Relaxed structures: RbUO3

In RbUO3, a fraction x of the Rb atoms was replaced by K. Every composition used one cell of 10 atoms with 2 of these sites, and the atoms and the lattice relaxed.

RbUO3 (Pm-3m), spin-polarized, relaxed in PBEsol+U (our DFT code):
{"group": "Pm-3m", "cell": {"a": 4.329}, "sites": [["O", "3d", 0, 0, 0.5], ["Rb", "1b", 0.5, 0.5, 0.5], ["U", "1a", 0, 0, 0]]}

RbUO3 (Pm-3m), spin-polarized, relaxed in PBE0 (VASP):
{"group": "Pm-3m", "cell": {"a": 4.317}, "sites": [["O", "3d", 0, 0, 0.5], ["Rb", "1b", 0.5, 0.5, 0.5], ["U", "1a", 0, 0, 0]]}

KRbU2O6 (Fm-3m), spin-polarized, relaxed in PBEsol+U (our DFT code):
{"group": "Fm-3m", "cell": {"a": 8.635}, "sites": [["K", "4a", 0, 0, 0], ["O", "24d", 0, 0.25, 0.25], ["Rb", "4b", 0, 0, 0.5], ["U", "8c", 0.25, 0.25, 0.25]]}

KRbU2O6 (Fm-3m), spin-polarized, relaxed in r2SCAN (VASP):
{"group": "Fm-3m", "cell": {"a": 8.631}, "sites": [["K", "4a", 0, 0, 0], ["O", "24d", 0, 0.25, 0.25], ["Rb", "4b", 0, 0, 0.5], ["U", "8c", 0.25, 0.25, 0.25]]}

KRbU2O6 (Fm-3m), spin-polarized, relaxed in PBE0 (VASP):
{"group": "Fm-3m", "cell": {"a": 8.606}, "sites": [["K", "4a", 0, 0, 0], ["O", "24d", 0, 0.25, 0.25], ["Rb", "4b", 0, 0, 0.5], ["U", "8c", 0.25, 0.25, 0.25]]}

KRbU2O6 (Fm-3m), spin-polarized, relaxed in HSE06 (VASP):
{"group": "Fm-3m", "cell": {"a": 8.606}, "sites": [["K", "4a", 0, 0, 0], ["O", "24d", 0, 0.25, 0.25], ["Rb", "4b", 0, 0, 0.5], ["U", "8c", 0.25, 0.25, 0.25]]}

KUO3 (Pm-3m), spin-polarized, relaxed in PBEsol+U (our DFT code):
{"group": "Pm-3m", "cell": {"a": 4.305}, "sites": [["K", "1b", 0.5, 0.5, 0.5], ["O", "3d", 0, 0, 0.5], ["U", "1a", 0, 0, 0]]}

KUO3 (Pm-3m), spin-polarized, relaxed in HSE06 (VASP):
{"group": "Pm-3m", "cell": {"a": 4.289}, "sites": [["K", "1b", 0.5, 0.5, 0.5], ["O", "3d", 0, 0, 0.5], ["U", "1a", 0, 0, 0]]}
